Relaxed structures: ZrIrCuAl

In ZrIrCuAl, a fraction x of the Al atoms was replaced by Ga. Every composition used one cell of 16 atoms with 4 of these sites, and the atoms and the lattice relaxed.

Zr4Ir4Cu4Al3Ga (P-43m), relaxed in PBEsol (GPAW):
{"group": "P-43m", "cell": {"a": 6.256}, "sites": [["Al", "3d", 0, 0, 0.5], ["Cu", "4e", 0.2492, 0.2492, 0.7508], ["Ga", "1b", 0.5, 0.5, 0.5], ["Ir", "4e", 0.2481, 0.2481, 0.2481], ["Zr", "1a", 0, 0, 0], ["Zr", "3c", 0, 0.5, 0.5]]}

Zr2Ir2Cu2AlGa (P-4m2), relaxed in r2SCAN (VASP):
{"group": "P-4m2", "cell": {"a": 4.443, "c": 6.299}, "sites": [["Al", "1b", 0.5, 0.5, 0], ["Cu", "2g", 0, 0.5, 0.2486], ["Ga", "1d", 0, 0, 0.5], ["Ir", "2g", 0, 0.5, 0.7544], ["Zr", "1a", 0, 0, 0], ["Zr", "1c", 0.5, 0.5, 0.5]]}

Zr2Ir2Cu2AlGa (P-4m2), relaxed in PBEsol (GPAW):
{"group": "P-4m2", "cell": {"a": 4.42, "c": 6.266}, "sites": [["Al", "1b", 0.5, 0.5, 0], ["Cu", "2g", 0, 0.5, 0.2484], ["Ga", "1d", 0, 0, 0.5], ["Ir", "2g", 0, 0.5, 0.754], ["Zr", "1a", 0, 0, 0], ["Zr", "1c", 0.5, 0.5, 0.5]]}

Zr4Ir4Cu4AlGa3 (P-43m), relaxed in PBEsol (GPAW):
{"group": "P-43m", "cell": {"a": 6.255}, "sites": [["Al", "1a", 0, 0, 0], ["Cu", "4e", 0.2492, 0.2492, 0.2492], ["Ga", "3c", 0, 0.5, 0.5], ["Ir", "4e", 0.2479, 0.2479, 0.7521], ["Zr", "1b", 0.5, 0.5, 0.5], ["Zr", "3d", 0, 0, 0.5]]}

ZrIrCuGa (F-43m), relaxed in r2SCAN (VASP):
{"group": "F-43m", "cell": {"a": 6.289}, "sites": [["Cu", "4d", 0.25, 0.25, 0.75], ["Ga", "4b", 0, 0, 0.5], ["Ir", "4c", 0.25, 0.25, 0.25], ["Zr", "4a", 0, 0, 0]]}

ZrIrCuGa (F-43m), relaxed in PBEsol (GPAW):
{"group": "F-43m", "cell": {"a": 6.255}, "sites": [["Cu", "4d", 0.25, 0.25, 0.75], ["Ga", "4b", 0, 0, 0.5], ["Ir", "4c", 0.25, 0.25, 0.25], ["Zr", "4a", 0, 0, 0]]}
